Na2ScInI4Br2 (P-1)

This crystal was modelled from Rb2ScInI6 (R3) by replacing 33.3% of the I by Br in an ordered pattern, then replacing Rb by Na.

How was it computed?
The geometry is from r2SCAN (our DFT code, 500 eV cutoff) under symmetry constraints. Single-point runs followed with the hybrid HSE06 (our DFT code). Values from PBEsol (our DFT code) follow a separate relaxation.

Computing times, on virtual CPUs of a shared AMD EPYC server
Method | k-points | One run
r2SCAN (our DFT code) | 4×4×4 | 1.9 min on 1 CPU
PBEsol (our DFT code) | 4×4×4 | 68 s on 1 CPU
r2SCAN-L (VASP) | 4×4×4 | not given
HSE06 (our DFT code) | 2×2×2 | 61 s on 1 CPU
LC-ωPBE (VASP) | 2×2×2 | not given
One run is the wall time to compute the 10-atom cell from scratch, at fixed geometry with those k-points, plus any analysis of its bands, orbitals and charges, which differs between methods.

An atom moved by 0.9 Å as the cell relaxed, so its bonds may not be those that it was built with. Spin-orbit coupling is left out of the properties listed below, though the crystal holds I. The formation energy's elemental references include the Br2 molecule and the I2 molecule.

What does the calculation predict?
Method | Band gap (eV) | Formation energy (eV/atom) | Volume per atom (Å³) | Mean static permittivity
r2SCAN | 2.04 | −1.500 | 37.35 | 12.5
HSE06 | 2.74 | n/a | n/a | n/a
PBEsol | 1.66 | −1.342 | 35.97 | 12.3

In r2SCAN the gap is indirect; the valence edge is mainly I p and In s; the conduction edge is mainly Sc d. LC-ωPBE typically makes a semiconductor's gap 4.5 eV too wide. The hybrid LC-ωPBE in the program VASP disagrees on the band gap, giving 7.39 eV.

What is known of its stability?
At 0 K, r2SCAN finds no imaginary vibration at the zone centre.

Where are the atoms?
data_Na2ScInI4Br2
_symmetry_space_group_name_H-M 'P-1'
_symmetry_Int_Tables_number 2
_cell_length_a 7.755
_cell_length_b 7.874
_cell_length_c 8.054
_cell_angle_alpha 62.89
_cell_angle_beta 61.47
_cell_angle_gamma 66.13
loop_
_atom_site_label
_atom_site_fract_x
_atom_site_fract_y
_atom_site_fract_z
Sc1 0.5 0.5 0.5
Na1 0.3199 0.0695 0.3178
In1 0 0 0
I1 0.4139 0.7229 0.1336
Br1 0.3179 0.2332 0.5847
I2 0.8821 0.2763 0.2873